Relaxed structures: HfAs

In HfAs, every As atom was replaced by Sb or Bi. Each began in the structure of HfAs, and the atoms and the lattice relaxed within its symmetry.

HfAs (P63/mmc), relaxed in rVV10 (VASP):
{"group": "P6_3/mmc", "cell": {"a": 3.844, "c": 12.849}, "sites": [["As", "2a", 0, 0, 0], ["As", "2c", "1/3", "2/3", 0.25], ["Hf", "4f", "1/3", "2/3", 0.6171]]}

HfAs (P63/mmc), relaxed in OFR2 (VASP):
{"group": "P6_3/mmc", "cell": {"a": 3.766, "c": 12.629}, "sites": [["As", "2a", 0, 0, 0], ["As", "2c", "1/3", "2/3", 0.25], ["Hf", "4f", "1/3", "2/3", 0.6172]]}

HfAs (P63/mmc), relaxed in LAK (VASP):
{"group": "P6_3/mmc", "cell": {"a": 3.82, "c": 12.777}, "sites": [["As", "2a", 0, 0, 0], ["As", "2c", "1/3", "2/3", 0.25], ["Hf", "4f", "1/3", "2/3", 0.6169]]}

HfSb (P63/mmc), unstable to distortion according to a learned potential, relaxed in r2SCAN (VASP):
{"group": "P6_3/mmc", "cell": {"a": 4.102, "c": 13.283}, "sites": [["Hf", "4f", "1/3", "2/3", 0.6191], ["Sb", "2a", 0, 0, 0], ["Sb", "2c", "1/3", "2/3", 0.25]]}

HfSb (P63/mmc), unstable to distortion according to a learned potential, relaxed in PBEsol (GPAW):
{"group": "P6_3/mmc", "cell": {"a": 4.054, "c": 13.238}, "sites": [["Hf", "4f", "1/3", "2/3", 0.6186], ["Sb", "2a", 0, 0, 0], ["Sb", "2c", "1/3", "2/3", 0.25]]}

HfSb (P63/mmc), unstable to distortion according to a learned potential, relaxed in rVV10 (VASP):
{"group": "P6_3/mmc", "cell": {"a": 4.168, "c": 13.403}, "sites": [["Hf", "4f", "1/3", "2/3", 0.6194], ["Sb", "2a", 0, 0, 0], ["Sb", "2c", "1/3", "2/3", 0.25]]}

HfSb (P63/mmc), unstable to distortion according to a learned potential, relaxed in OFR2 (VASP):
{"group": "P6_3/mmc", "cell": {"a": 4.074, "c": 13.204}, "sites": [["Hf", "4f", "1/3", "2/3", 0.6191], ["Sb", "2a", 0, 0, 0], ["Sb", "2c", "1/3", "2/3", 0.25]]}

HfBi (P63/mmc), unstable to distortion according to a learned potential, relaxed in PBEsol (GPAW):
{"group": "P6_3/mmc", "cell": {"a": 4.193, "c": 13.388}, "sites": [["Bi", "2a", 0, 0, 0], ["Bi", "2c", "1/3", "2/3", 0.25], ["Hf", "4f", "1/3", "2/3", 0.6199]]}

HfBi (P63/mmc), unstable to distortion according to a learned potential, relaxed in rVV10 (VASP):
{"group": "P6_3/mmc", "cell": {"a": 4.333, "c": 13.507}, "sites": [["Bi", "2a", 0, 0, 0], ["Bi", "2c", "1/3", "2/3", 0.25], ["Hf", "4f", "1/3", "2/3", 0.6217]]}

HfBi (P63/mmc), unstable to distortion according to a learned potential, relaxed in OFR2 (VASP):
{"group": "P6_3/mmc", "cell": {"a": 4.199, "c": 13.339}, "sites": [["Bi", "2a", 0, 0, 0], ["Bi", "2c", "1/3", "2/3", 0.25], ["Hf", "4f", "1/3", "2/3", 0.6209]]}

HfBi (P63/mmc), unstable to distortion according to a learned potential, relaxed in LAK (VASP):
{"group": "P6_3/mmc", "cell": {"a": 4.326, "c": 13.457}, "sites": [["Bi", "2a", 0, 0, 0], ["Bi", "2c", "1/3", "2/3", 0.25], ["Hf", "4f", "1/3", "2/3", 0.6222]]}
